Computed properties of SnPb3C4 (P3m1)

SnPb3C4 was built from SnSi3C4 (P3m1; itself made from SiC by substitution) by replacing Si by Pb.

PBEsol: plane-wave DFT (VASP), gave the structure
MACE-MPA-0: machine-learned potential, relaxed for itself

Computing times, on virtual CPUs of a shared server
Method | k-points | One run
PBEsol (VASP) | 8×8×2 | 78 s on 1 CPU
MACE-MPA-0 | n/a | under 1 s on 1 CPU
One run is the wall time to compute the 8-atom cell from scratch, at fixed geometry with those k-points, plus any analysis of its bands, orbitals and charges, which differs between methods.

The formation energy's elemental references include diamond-cubic C.

Method | Formation energy (eV/atom) | Volume per atom (Å³) | Bulk modulus (GPa)
PBEsol | 1.285 | 17.65 | n/a
MACE-MPA-0 | 1.254 | 18.27 | 87

It has no band gap in PBEsol.

At 0 K, MACE-MPA-0 finds no imaginary vibration in a supercell of 32 atoms. In PBEsol it is unstable against its elements.

The crystal is trigonal (P3m1). Its primitive cell in JSON:
{"lattice_angstrom": [[3.6774, 0.0, 0.0], [-1.8387, 3.1847, 0.0], [0.0, 0.0, 12.0587]], "species": ["C", "C", "C", "C", "Pb", "Pb", "Pb", "Sn"], "fractional": [[0.0, 0.0, 0.7566], [0.6667, 0.3333, 0.2485], [0.3333, 0.6667, 0.5028], [0.3333, 0.6667, 0.9932], [0.6667, 0.3333, 0.438], [0.3333, 0.6667, 0.6913], [0.3333, 0.6667, 0.184], [0.0, 0.0, 0.9376]]}

Sn has 4 C at 2.18 to 2.23 Å; Pb has 4 C at 2.26 to 2.30 Å.